Relaxed structures from a DFT study of interstitial N in Cu2O (Pn-3m)

They can include metastable forms and reference structures, such as a clean host or a free molecule. Learned potentials proposed many of the starting structures, and made any amorphous part.

A periodic cell (Cu36NO18, net moment 1 μB), relaxed in HSE06:
55
Lattice="0 -4.2466 -8.4931 -8.4931 0 4.2466 -4.2466 8.4931 0" pbc="T T T"
Cu -0.192 -4.07 -8.37
O -3.107 1.233 -7.624
Cu -4.229 2.181 -6.483
Cu -6.201 -0.181 -6.372
Cu -2.22 0.199 -6.376
Cu -6.393 4.24 -6.361
Cu -4.26 -2.146 -6.267
O -5.303 3.16 -5.33
O -5.296 -1.147 -5.108
O -1.338 -0.757 -5.061
Cu -10.392 2.141 -4.52
Cu -8.428 4.009 -4.487
Cu -4.264 4.257 -4.261
Cu -2.269 -2.08 -4.163
Cu -8.49 0.001 -4.23
Cu -4.248 0.02 -4.157
Cu -6.339 2.078 -4.245
Cu -6.564 -2.028 -4.031
N -10.294 4.018 -3.978
O -7.517 5.144 -3.276
O -3.173 1.141 -3.173
O -7.42 1.055 -3.144
O -7.822 -2.918 -2.91
Cu -6.388 4.176 -2.178
Cu -10.822 4.395 -2.184
Cu -8.494 6.276 -2.169
Cu -4.231 6.428 -2.155
Cu -6.354 -0.008 -2.066
Cu -2.123 0.067 -2.111
Cu -8.537 2.129 -2.144
Cu -4.248 2.155 -2.099
Cu -8.802 -1.845 -1.848
O -9.692 3.242 -1.205
O -5.246 -1.111 -1.072
O -5.269 7.513 -1.084
O -5.312 3.191 -1.038
Cu -8.436 4.096 -0.171
Cu -4.183 4.298 -0.071
Cu -6.223 6.265 -0.149
Cu -4.217 -0.018 0.006
Cu -10.661 2.199 -0.044
Cu -2.166 2.176 0.027
Cu -10.583 6.342 -0.023
Cu -6.294 2.067 0.059
Cu -8.518 0.11 0.155
O -7.1 4.938 0.776
O -11.683 5.326 1.043
O -3.216 1.088 1.098
O -7.298 1.012 1.188
Cu -8.14 6.011 1.798
Cu -10.606 4.257 2.099
Cu -8.445 2.118 2.161
O -9.181 7.102 2.73
Cu -6.598 0.271 2.777
O -9.56 3.197 3.181

A periodic cell (Cu36NO18, charge +1), relaxed in DD-RSH-CAM:
55
Lattice="0 -4.2466 -8.4931 -8.4931 0 4.2466 -4.2466 8.4931 0" pbc="T T T"
O -3.266 1.22 -7.529
Cu -2.214 0.173 -6.44
Cu -4.317 2.198 -6.403
Cu -4.331 -2.095 -6.301
Cu -6.418 4.272 -6.312
O -5.472 -1.091 -5.252
O -1.106 -0.797 -5.348
O -9.375 3.187 -5.28
O -5.34 3.204 -5.266
Cu -1.923 -2.031 -4.275
Cu -4.32 -0.018 -4.285
Cu -2.179 2.147 -4.293
Cu -10.569 2.171 -4.311
Cu -4.183 4.251 -4.284
Cu -6.583 -2.195 -4.176
Cu -8.497 0.004 -4.21
Cu -6.369 2.108 -4.201
Cu -8.296 4.291 -4.168
O -3.192 1.022 -3.261
O -7.872 -3.207 -3.176
N -9.549 5.31 -3.202
O -6.98 5.261 -3.17
O -7.422 1.043 -3.131
Cu -2.156 -0.056 -2.208
Cu -10.798 4.307 -2.196
Cu -8.282 6.284 -2.199
Cu -4.17 6.337 -2.21
Cu -8.716 -1.992 -2.139
Cu -6.302 -0.008 -2.096
Cu -4.193 2.024 -2.097
Cu -8.514 2.127 -2.108
Cu -6.101 4.115 -2.07
O -5.381 7.299 -1.209
O -5.126 -1.074 -1.131
O -9.663 3.206 -1.14
O -5.218 2.998 -0.936
Cu -0.282 -0.061 -0.061
Cu -8.538 4.189 -0.054
Cu -6.407 6.292 -0.086
Cu -10.489 6.408 -0.061
Cu -4.188 0.007 0.017
Cu -8.487 0.101 0.045
Cu -2.198 2.16 0.041
Cu -4.233 4.226 0.013
Cu -6.351 2.014 0.115
O -7.448 5.246 0.99
O -11.565 5.323 0.963
O -3.238 1.103 1.149
O -7.432 1.023 1.229
Cu -6.448 4.222 2.13
Cu -10.578 4.257 2.093
Cu -8.424 6.341 2.097
Cu -6.285 -0.046 2.191
Cu -8.523 2.107 2.217
O -9.582 3.204 3.226

A periodic cell (Cu36NO18, charge -2, atomic moments summing to 0.9 μB), relaxed in r2SCAN:
55
Lattice="0 -4.2466 -8.4931 -8.4931 0 4.2466 -4.2466 8.4931 0" pbc="T T T"
O -2.911 0.951 -7.12
Cu -6.178 3.811 -7.073
Cu -6.396 0.074 -6.374
Cu -4.136 -2.113 -6.179
Cu -1.907 -0.214 -6.191
Cu -4.024 2.179 -6.12
O -5.135 -0.809 -5.364
O -9.741 3.139 -5.376
O -0.925 -1.396 -5.181
O -5.18 3.398 -5.171
Cu -6.23 -1.896 -4.385
Cu -8.509 -0.062 -4.286
Cu -8.63 4.114 -4.294
Cu -2.134 -2.366 -4.157
Cu -4.25 0.344 -4.23
Cu -6.275 2.283 -4.234
Cu -10.557 1.998 -4.134
Cu -4.119 4.409 -4.085
Cu -12.457 3.924 -4.039
O -7.287 -3.034 -3.444
O -7.386 1.084 -3.355
O -3.296 1.524 -3.166
O -7.541 5.056 -3.179
Cu -2.362 0.182 -2.37
Cu -8.463 2.102 -2.262
Cu -10.52 4.404 -2.281
Cu -8.349 -2.191 -2.2
Cu -6.33 0.08 -2.241
Cu -8.539 6.291 -2.181
Cu -4.328 6.441 -2.202
Cu -6.377 4.16 -2.003
Cu -4.232 2.437 -1.909
O -6.042 7.049 -1.932
O -5.265 -0.957 -1.172
O -9.521 3.22 -1.246
O -5.215 3.397 -0.728
Cu -6.742 6.343 -0.331
Cu -10.642 2.385 -0.06
Cu -8.54 4.23 -0.073
Cu -8.485 -0.094 -0.017
Cu -4.263 0.044 0.04
Cu -10.515 6.463 -0.045
Cu -6.347 2.237 0.119
Cu -4.653 5.02 0.07
Cu -2.173 1.986 0.158
N -5.039 6.759 0.66
O -7.523 1.121 0.983
O -7.574 5.273 1.069
O -11.47 5.471 1.184
O -3.221 0.952 1.281
Cu -6.547 -0.017 2.066
Cu -8.617 2.085 2.106
Cu -8.624 6.345 2.102
Cu -10.547 4.287 2.25
O -9.648 3.046 3.288
